Computed properties of In4GaP4Sb (Imm2)

The starting structure is that of InP (F-43m), with 1/5 of the In replaced by Ga and 1/5 of the P replaced by Sb in one ordered arrangement.

How was it computed?
The DFT code relaxed the cell in PBEsol, with the DFT code's soft PAW datasets, plane waves to 420 eV, Gaussian smearing of 0.02 eV. That geometry also served for the hybrid HSE06 and the hybrid HISS+SOC.

Computing times, on virtual CPUs of a shared AMD EPYC server
Method | k-points | One run
PBEsol | 6×6×6 | 96 s on 1 CPU
r2SCAN | 6×6×6 | 89 s on 1 CPU
HISS+SOC | 4×4×4 | 10 min on 8 CPUs
HSE06 | 4×4×4 | 2.2 min on 2 CPUs
One run is the wall time to compute the 10-atom cell from scratch, at fixed geometry with those k-points, plus any analysis of its bands, orbitals and charges, which differs between methods. Semilocal runs correct the energies, forces and stresses of HISS+SOC and HSE06 for a coarse k-mesh, and a single run's time leaves them out.

The formation energy's elemental references include orthorhombic P. HISS is a doubly range-separated hybrid on PBE, with exact exchange only at middle range. The HSE06 k-mesh is coarse, which can put its gap about 0.1 eV off.

Where are the atoms?
The crystal is orthorhombic, Imm2 (No. 44), with a = 4.181 Å, b = 4.183 Å, c = 29.621 Å. Its sites are P 2b (1/2, 0, 0.3461), 2b (0, 1/2, 0.2626), 2b (0, 1/2, 0.0435), 2b (0, 1/2, 0.4448); Ga 2a (0, 0, 0.8044); In 2a (0, 0, 0.9941), 2a (0, 0, 0.3956), 2a (0, 0, 0.2131), 2a (0, 0, 0.5928); Sb 2b (1/2, 0, 0.1529).

What does the calculation predict?
Property | Method and value
Band gap (eV) | PBEsol gives 0.04, HSE06 gives 0.84, HISS+SOC gives 1.01
Formation energy (eV/atom) | PBEsol gives −0.166
Volume per atom (Å³) | PBEsol gives 25.90
Bulk modulus (GPa) | PBEsol gives 63

The PBEsol gap is so narrow that the bands may be crossed or inverted. r2SCAN in a DFT program disagrees on the formation energy, giving −0.318 eV/atom.

What is known of its stability?
At 0 K, PBEsol finds no imaginary vibration at the zone centre.